Computed properties of SrAl2PbO6 (R32)

This crystal was derived from SrAl2ZrO6 (R32; itself made from LaAlO3 by substitution) by replacing Zr by Pb.

Method
VASP relaxed the cell in PBE, with PBE PAW potentials (O, Al, Sr_sv, Pb_d), a 520 eV cutoff, Gaussian smearing of 0.02 eV. That geometry also served for r2SCAN (VASP). A copy was also relaxed with the machine-learned potential MACE-MPA-0 and PBEsol (Quantum ESPRESSO).

Computing times, on virtual CPUs of a shared server
Method | k-points | One run
PBE (VASP) | 6×6×6 | not given
PBEsol (Quantum ESPRESSO) | 6×6×6 | 2.3 min on 1 CPU
r2SCAN (VASP) | 6×6×6 | not given
MACE-MPA-0 | n/a | under 1 s on 1 CPU
One run is the wall time to compute the 10-atom cell from scratch, at fixed geometry with those k-points, plus any analysis of its bands, orbitals and charges, which differs between methods.

A machine-learned potential finds that this structure, once disturbed, distorts and gains at least 26 meV per atom. Spin-orbit coupling is left out of the properties listed below, though the crystal holds Pb.

Structure
The crystal is trigonal (R32). Its primitive cell in extended XYZ format, in Å:
10
Lattice="2.6868 1.5512 4.414 -2.6868 1.5512 4.414 0 -3.1024 4.414" pbc="T T T"
O 1.586 -0.355 4.414
O -1.101 -1.196 4.414
O -0.485 1.551 4.414
O 1.217 2.108 6.621
O -2.434 0 6.621
O 1.217 -2.108 6.621
Al 0 0 10.015
Al 0 0 3.226
Sr 0 0 6.621
Pb 0 0 0

Sr has 3 O at 2.43 Å; Al has 6 O at 1.87 to 2.01 Å; Pb has 3 O at 2.20 Å.

Properties
Band gap (eV): PBE gives 0.00, r2SCAN gives 0.11, PBEsol gives 0.00
Formation energy (eV/atom): PBE gives −2.279, MACE-MPA-0 gives −2.427
Volume per atom (Å³): PBE gives 11.04, MACE-MPA-0 gives 11.10, PBEsol gives 10.65

It has no band gap in PBE.

Stability
At 0 K, MACE-MPA-0 finds it unstable, with imaginary vibration at the zone centre (down to 141i cm⁻¹).